Crystal record: In2Ag3Au3Sb2 (Pmm2)

This crystal was derived from InAu3Sn (Pmmn) by replacing Sn by Sb, then making a 1 + 1 superlattice of Au and Ag (100) planes (on the ordered crystal's own axes).

Method
Structure relaxed by r2SCAN in the program VASP. Relaxed separately: PBEsol (VASP) and the machine-learned potential PET-OMAD-S.

Computing times, on virtual CPUs of a shared AMD EPYC server
Method | k-points | One run
r2SCAN (VASP) | 9×6×4 | not given
r2SCAN (GPAW) | 9×6×4 | 5.6 min on 8 CPUs
PBEsol (VASP) | 9×6×4 | not given
TM (VASP) | 9×6×4 | not given
PET-OMAD-S | n/a | under 1 s on 1 CPU
One run is the wall time to compute the 10-atom cell from scratch, at fixed geometry with those k-points, plus any analysis of its bands, orbitals and charges, which differs between methods.

The density of states is a broadened average over interpolated bands, and can be 20% or more from the value at the Fermi level itself.

Structure
{"space_group": "Pmm2 (No. 25)", "abc_angstrom": [3.711, 5.792, 9.91], "angles": [90, 90, 90], "sites": [["In", "1a", 0, 0, 0.5426], ["In", "1d", 0.5, 0.5, 0.4605], ["Sb", "1b", 0, 0.5, 0.8954], ["Sb", "1c", 0.5, 0, 0.1036], ["Ag", "1a", 0, 0, 0.8783], ["Au", "1d", 0.5, 0.5, 0.1219], ["Ag", "2g", 0, 0.2466, 0.2943], ["Au", "2h", 0.5, 0.2524, 0.7045]]}

Properties
Property | r2SCAN | PBEsol | PET-OMAD-S
Formation energy (eV/atom) | −0.034 | −0.043 | −0.038
Volume per atom (Å³) | 21.30 | 20.44 | 20.31
Density of states within 0.4 eV of E_F (states/eV per atom) | 0.35 | 0.35 | n/a

It has no band gap in r2SCAN.

Stability
At 0 K, PET-OMAD-S finds almost no stiffness against one strain.